Relaxed structures: Nb4PtRh11

A second Pt atom was put on Rh sites at different distances from the first, in Pt-doped NbRh3. All runs used one cell of 16 atoms, in which the atoms and the lattice relaxed.

Nb4PtRh11 (I4/mmm), relaxed in r2SCAN:
{"group": "I4/mmm", "cell": {"a": 7.762, "c": 7.721}, "sites": [["Nb", "8h", 0.247, 0.247, 0.5], ["Pt", "2a", 0, 0, 0], ["Rh", "2b", 0, 0, 0.5], ["Rh", "4c", 0, 0.5, 0], ["Rh", "16n", 0, 0.2504, 0.2508]]}

Nb4PtRh11 (I4/mmm), relaxed in PBEsol:
{"group": "I4/mmm", "cell": {"a": 7.719, "c": 7.679}, "sites": [["Nb", "8h", 0.2471, 0.2471, 0.5], ["Pt", "2a", 0, 0, 0], ["Rh", "2b", 0, 0, 0.5], ["Rh", "4c", 0, 0.5, 0], ["Rh", "16n", 0, 0.2504, 0.2507]]}

Nb4PtRh11 (I4/mmm), relaxed in r2SCAN+SOC:
{"group": "I4/mmm", "cell": {"a": 7.762, "c": 7.721}, "sites": [["Nb", "8h", 0.2471, 0.2471, 0.5], ["Pt", "2a", 0, 0, 0], ["Rh", "2b", 0, 0, 0.5], ["Rh", "4c", 0, 0.5, 0], ["Rh", "16n", 0, 0.2504, 0.2507]]}

Nb2PtRh5 (Fmm2), close pair, relaxed in r2SCAN:
{"group": "Fmm2", "cell": {"a": 7.793, "b": 10.962, "c": 10.962}, "sites": [["Nb", "8b", 0.25, 0.25, 0.4966], ["Nb", "8d", 0.2444, 0, 0.2526], ["Pt", "8c", 0, 0.1259, 0.625], ["Rh", "8b", 0.25, 0.25, 0.2511], ["Rh", "8c", 0, 0.1242, 0.1254], ["Rh", "8c", 0, 0.1247, 0.3745], ["Rh", "8c", 0, 0.1253, 0.8758], ["Rh", "8d", 0.2493, 0, 0.999]]}

Nb2PtRh5 (Fmm2), close pair, relaxed in PBEsol:
{"group": "Fmm2", "cell": {"a": 7.75, "b": 10.902, "c": 10.903}, "sites": [["Nb", "8b", 0.25, 0.25, 0.4968], ["Nb", "8d", 0.2446, 0, 0.2526], ["Pt", "8c", 0, 0.1258, 0.625], ["Rh", "8b", 0.25, 0.25, 0.2509], ["Rh", "8c", 0, 0.1243, 0.1253], ["Rh", "8c", 0, 0.1248, 0.3746], ["Rh", "8c", 0, 0.1252, 0.8757], ["Rh", "8d", 0.2492, 0, 0.9992]]}

Nb2PtRh5 (Fmm2), close pair, relaxed in r2SCAN+SOC:
{"group": "Fmm2", "cell": {"a": 7.793, "b": 10.961, "c": 10.962}, "sites": [["Nb", "8b", 0.25, 0.25, 0.4966], ["Nb", "8d", 0.2444, 0, 0.2526], ["Pt", "8c", 0, 0.1258, 0.625], ["Rh", "8b", 0.25, 0.25, 0.251], ["Rh", "8c", 0, 0.1243, 0.1253], ["Rh", "8c", 0, 0.1248, 0.3746], ["Rh", "8c", 0, 0.1252, 0.8757], ["Rh", "8d", 0.2493, 0, 0.9992]]}

Nb2PtRh5 (P4/mmm), far pair, relaxed in r2SCAN:
{"group": "P4/mmm", "cell": {"a": 5.512, "c": 3.852}, "sites": [["Nb", "2f", 0, 0.5, 0], ["Pt", "1c", 0.5, 0.5, 0], ["Rh", "1a", 0, 0, 0], ["Rh", "4k", 0.2492, 0.2492, 0.5]]}

Nb2PtRh5 (P4/mmm), far pair, relaxed in PBEsol:
{"group": "P4/mmm", "cell": {"a": 5.482, "c": 3.832}, "sites": [["Nb", "2f", 0, 0.5, 0], ["Pt", "1c", 0.5, 0.5, 0], ["Rh", "1a", 0, 0, 0], ["Rh", "4k", 0.2491, 0.2491, 0.5]]}

Nb2PtRh5 (P4/mmm), far pair, relaxed in r2SCAN+SOC:
{"group": "P4/mmm", "cell": {"a": 5.512, "c": 3.852}, "sites": [["Nb", "2f", 0, 0.5, 0], ["Pt", "1c", 0.5, 0.5, 0], ["Rh", "1a", 0, 0, 0], ["Rh", "4k", 0.2492, 0.2492, 0.5]]}
